Crystal record: Fe6Mn3PdNi2 (P4/mmm)

Fe6Mn3PdNi2 was modelled from Fe6Pt3PdNi2 (P4/mmm; itself made from NiFe by substitution) by replacing Pt by Mn.

Method
The DFT code relaxed the cell in PBEsol, with the DFT code's soft PAW datasets, plane waves to 420 eV, Gaussian smearing of 0.1 eV. A copy was also relaxed with the machine-learned potential SevenNet-0.

Computing times, on virtual CPUs of a shared Intel Xeon server
Method | k-points | One run
PBEsol | 12×12×2 | 3.9 min on 2 CPUs
SevenNet-0 | n/a | 1.1 s on 1 CPU
PBEsol+DMFT (w2dynamics) | 14×14×2 | not given
One run is the wall time to compute the 12-atom cell from scratch, at fixed geometry with those k-points, plus any analysis of its bands, orbitals and charges, which differs between methods. DMFT's k-points and times are for primitive cells, which can have fewer atoms, and one run covers its bands and all the iterations of its loop.

The formation energy's elemental references include antiferromagnetic fcc Mn. The spins were started parallel, and another order may lie lower.

Properties
Property | Method and value
Formation energy (eV/atom) | SevenNet-0 gives −0.010
Volume per atom (Å³) | SevenNet-0 gives 11.26
Bulk modulus (GPa) | SevenNet-0 gives 226

The hybrid HSE06 in a DFT program has no result, as its electronic state failed the program's own checks. Dynamical mean-field theory (PBEsol+DMFT in w2dynamics; U = 6.6 eV and J = 0.82 eV on Fe d; U = 6 eV and J = 0.76 eV on Mn d; U = 8.5 eV and J = 0.93 eV on Ni d; U = 5.1 eV and J = 0.7 eV on Pd d) describes the paramagnet at 600 K. Such results depend on U and J. The paramagnet is a metal whose quasiparticles are damped, so its mass enhancement is rough. It has a mass enhancement of 2.6 and unscreened d moments of up to 1.3 μB.

Stability
At 0 K, PBEsol finds no imaginary vibration at the zone centre.

Structure
The crystal is tetragonal (P4/mmm). Its primitive cell in extended XYZ format, in Å:
12
Lattice="2.4921 0 0 0 2.4921 0 0 0 21.1648" pbc="T T T"
Fe 0 0 15.783
Fe 0 0 19.183
Fe 0 0 1.982
Fe 0 0 5.382
Fe 0 0 8.876
Fe 0 0 12.288
Ni 1.246 1.246 7.129
Ni 1.246 1.246 14.036
Pd 1.246 1.246 0
Mn 1.246 1.246 17.496
Mn 1.246 1.246 3.669
Mn 1.246 1.246 10.582